Tetragonal Pd4Ag2ZnCd from first principles

This crystal was derived from Pd2AgZn (P4/mmm) by making a 1 + 1 superlattice of Zn and Hg (110) planes, then replacing Hg by Cd.

Structure relaxed by r2SCAN in our DFT code. Relaxed separately: the hybrid HSE06 (our DFT code), PBEsol (our DFT code) and the machine-learned potential PET-MAD-S 1.6.

Computing times, on virtual CPUs of a shared AMD EPYC server
Method | k-points | One run
r2SCAN (our DFT code) | 9×9×5 | 51 s on 1 CPU
PBEsol (our DFT code) | 9×9×5 | 36 s on 1 CPU
r2SCAN+SOC (our DFT code) | 9×9×5 | 66 s on 2 CPUs
rMS-RPBEl (VASP) | 9×9×5 | not given
HSE06 (our DFT code) | 7×7×4 | 48 s on 4 CPUs
PET-MAD-S 1.6 | n/a | under 1 s on 1 CPU
One run is the wall time to compute the 8-atom cell from scratch, at fixed geometry with those k-points, plus any analysis of its bands, orbitals and charges, which differs between methods.

HSE06 tends to make a metal's bands too wide and its moments too large, so a GGA is often nearer to measurement. The density of states is a broadened average over interpolated bands, and can be 20% or more from the value at the Fermi level itself.

The crystal is tetragonal (P4/mmm). Its primitive cell in POSCAR format:
Pd4Ag2ZnCd
1.0
0 4.2591 0
0 0 4.2591
6.9596 0 0
Cd Zn Pd Ag
1 1 4 2
Direct
0.5 0 0.5
0 0.5 0.5
0 0 0.7368
0.5 0.5 0.7368
0 0 0.2632
0.5 0.5 0.2632
0.5 0 0
0 0.5 0

Property | r2SCAN | HSE06 | PBEsol | PET-MAD-S 1.6
Formation energy (eV/atom) | −0.310 | −0.407 | −0.274 | −0.304
Volume per atom (Å³) | 15.78 | 16.00 | 15.36 | 15.85
Bulk modulus (GPa) | 137 | 124 | 152 | 125
Density of states at E_F (states/eV per atom) | 0.24 | 0.22 | 0.26 | n/a
Shear modulus (GPa) | 34 | n/a | n/a | 33
Debye temperature from elasticity (K) | 239 | n/a | n/a | 234
Highest phonon at Γ (cm⁻¹) | n/a | 204 | 214 | 206

It has no band gap in r2SCAN. It has none in HSE06 either.

At 0 K, PBEsol finds no imaginary vibration at the zone centre.